Relaxed structures: Ba2UCdO6

In Ba2UCdO6, every Ba atom was replaced by Ca or Sr. Each began in the structure of Ba2UCdO6, and the atoms and the lattice relaxed within its symmetry.

Ba2UCdO6 (Fm-3m), unstable to distortion according to a learned potential, relaxed in HSE06 (our DFT code):
{"group": "Fm-3m", "cell": {"a": 8.636}, "sites": [["Ba", "8c", 0.25, 0.25, 0.25], ["Cd", "4b", 0, 0, 0.5], ["O", "24e", 0, 0, 0.2379], ["U", "4a", 0, 0, 0]]}

Ba2UCdO6 (Fm-3m), unstable to distortion according to a learned potential, relaxed in r2SCAN (our DFT code):
{"group": "Fm-3m", "cell": {"a": 8.651}, "sites": [["Ba", "8c", 0.25, 0.25, 0.25], ["Cd", "4b", 0, 0, 0.5], ["O", "24e", 0, 0, 0.2394], ["U", "4a", 0, 0, 0]]}

Ba2UCdO6 (Fm-3m), unstable to distortion according to a learned potential, relaxed in SCAN+rVV10 (VASP):
{"group": "Fm-3m", "cell": {"a": 8.615}, "sites": [["Ba", "8c", 0.25, 0.25, 0.25], ["Cd", "4b", 0, 0, 0.5], ["O", "24e", 0, 0, 0.2393], ["U", "4a", 0, 0, 0]]}

Ca2UCdO6 (Fm-3m), unstable to distortion according to a learned potential, relaxed in PBEsol (our DFT code):
{"group": "Fm-3m", "cell": {"a": 8.428}, "sites": [["Ca", "8c", 0.25, 0.25, 0.25], ["Cd", "4b", 0, 0, 0.5], ["O", "24e", 0, 0, 0.2427], ["U", "4a", 0, 0, 0]]}

Ca2UCdO6 (Fm-3m), unstable to distortion according to a learned potential, relaxed in r2SCAN (our DFT code):
{"group": "Fm-3m", "cell": {"a": 8.459}, "sites": [["Ca", "8c", 0.25, 0.25, 0.25], ["Cd", "4b", 0, 0, 0.5], ["O", "24e", 0, 0, 0.2424], ["U", "4a", 0, 0, 0]]}

Ca2UCdO6 (Fm-3m), unstable to distortion according to a learned potential, relaxed in SCAN+rVV10 (VASP):
{"group": "Fm-3m", "cell": {"a": 8.437}, "sites": [["Ca", "8c", 0.25, 0.25, 0.25], ["Cd", "4b", 0, 0, 0.5], ["O", "24e", 0, 0, 0.2422], ["U", "4a", 0, 0, 0]]}

Sr2UCdO6 (Fm-3m), unstable to distortion according to a learned potential, relaxed in SCAN+rVV10 (VASP):
{"group": "Fm-3m", "cell": {"a": 8.505}, "sites": [["Cd", "4b", 0, 0, 0.5], ["O", "24e", 0, 0, 0.2411], ["Sr", "8c", 0.25, 0.25, 0.25], ["U", "4a", 0, 0, 0]]}
